Crystal record: ZrTiSnS6 (P3m1)

ZrTiSnS6 was derived from HfTiSnS6 (P3m1; itself made from SnS2 by substitution) by replacing Hf by Zr.

We optimised the atoms and lattice with plane-wave r2SCAN+rVV10 in VASP, keeping the symmetry. We then ran the hybrid HSE06 (VASP) and LAK (VASP) on the result. For comparison we relaxed it with rev-vdW-DF2 (VASP).

Computing times, on virtual CPUs of a shared Intel Xeon server
Method | k-points | One run
r2SCAN+rVV10 (VASP) | 11×11×2 | 4.9 min on 2 CPUs
rev-vdW-DF2 (VASP) | 11×11×2 | 3.1 min on 2 CPUs
LAK (VASP) | 11×11×2 | 32 min on 1 CPU
HSE06 (VASP) | 10×10×2 | 11 min on 16 CPUs
B3LYP (VASP) | 6×6×1 | 2.9 min on 8 CPUs
One run is the wall time to compute the 9-atom cell from scratch, at fixed geometry with those k-points, plus any analysis of its bands, orbitals and charges, which differs between methods. HSE06 (VASP) takes its exact exchange from every second k-point along each axis.

The formation energy's elemental references include the S8 molecule.

The crystal is trigonal, P3m1 (No. 156), with a = 3.592 Å, c = 17.507 Å. Its sites are S 1b (1/3, 2/3, 0.0821), 1c (2/3, 1/3, 0.2527), 1b (1/3, 2/3, 0.4219), 1c (2/3, 1/3, 0.5896), 1b (1/3, 2/3, 0.7418), 1c (2/3, 1/3, 0.9120); Ti 1a (0, 0, 0.6657); Sn 1a (0, 0, 0.9970); Zr 1a (0, 0, 0.3373). Zr has 6 S at 2.55 Å; Ti has 6 S at 2.46 Å; Sn has 6 S at 2.55 Å.

Property | Method and value
Band gap (eV) | r2SCAN+rVV10 gives 0.71, HSE06 gives 1.31, rev-vdW-DF2 gives 0.38, LAK gives 0.90
Formation energy (eV/atom) | r2SCAN+rVV10 gives −1.318, rev-vdW-DF2 gives −1.205
Volume per atom (Å³) | r2SCAN+rVV10 gives 21.74, rev-vdW-DF2 gives 21.45
Harmonic-mean hole mass (m_e) | r2SCAN+rVV10 gives 0.91

In r2SCAN+rVV10 the gap is indirect; the valence edge is mainly S p; the conduction edge is mainly Ti d. AK13 in the program VASP disagrees on the harmonic-mean hole mass, giving 1.50 m_e. The hybrid B3LYP in the program VASP disagrees on the band gap, giving 1.68 eV.